Crystal record: ZrW3O8 (P-4m2)

This crystal was built from HfTi3O8 (P-4m2; itself made from TiO2 by substitution) by replacing Hf by Zr, then replacing Ti by W.

PBE: plane-wave DFT (VASP), gave the structure
PET-OMat-S: machine-learned potential, relaxed for itself

Computing times, on virtual CPUs of a shared server
Method | k-points | One run
PBE (VASP) | 8×8×3 | 2.9 min on 1 CPU
r2SCAN (VASP) | 8×8×3 | 5.2 min on 1 CPU
HSE06 (VASP) | 5×5×2 | 5.3 min on 16 CPUs
PET-OMat-S | n/a | under 1 s on 1 CPU
One run is the wall time to compute the 12-atom cell from scratch, at fixed geometry with those k-points, plus any analysis of its bands, orbitals and charges, which differs between methods.

The density of states is a broadened average over interpolated bands, and can be 20% or more from the value at the Fermi level itself. The orbitals' densities at the program's own Fermi level add up to more than the PBE density of states. Two such values in three are over 10% too low, and some by half.

{"space_group": "P-4m2 (No. 115)", "abc_angstrom": [4.009, 4.009, 9.024], "angles": [90, 90, 90], "sites": [["O", "2g", 0.5, 0, 0.4942], ["O", "2e", 0, 0, 0.2551], ["O", "2g", 0, 0.5, 0.0419], ["O", "2f", 0.5, 0.5, 0.2641], ["W", "2g", 0, 0.5, 0.2731], ["W", "1c", 0.5, 0.5, 0.5], ["Zr", "1a", 0, 0, 0]]}

Property | PBE | PET-OMat-S
Formation energy (eV/atom) | −2.098 | n/a
Volume per atom (Å³) | 12.08 | 14.00
Bulk modulus (GPa) | n/a | 169
Density of states within 0.4 eV of E_F (states/eV per atom) | 0.41 | n/a

It has no band gap in PBE, and the states at the Fermi level are mainly W d and O p.

At 0 K, PET-OMat-S finds no imaginary vibration in a supercell of 48 atoms.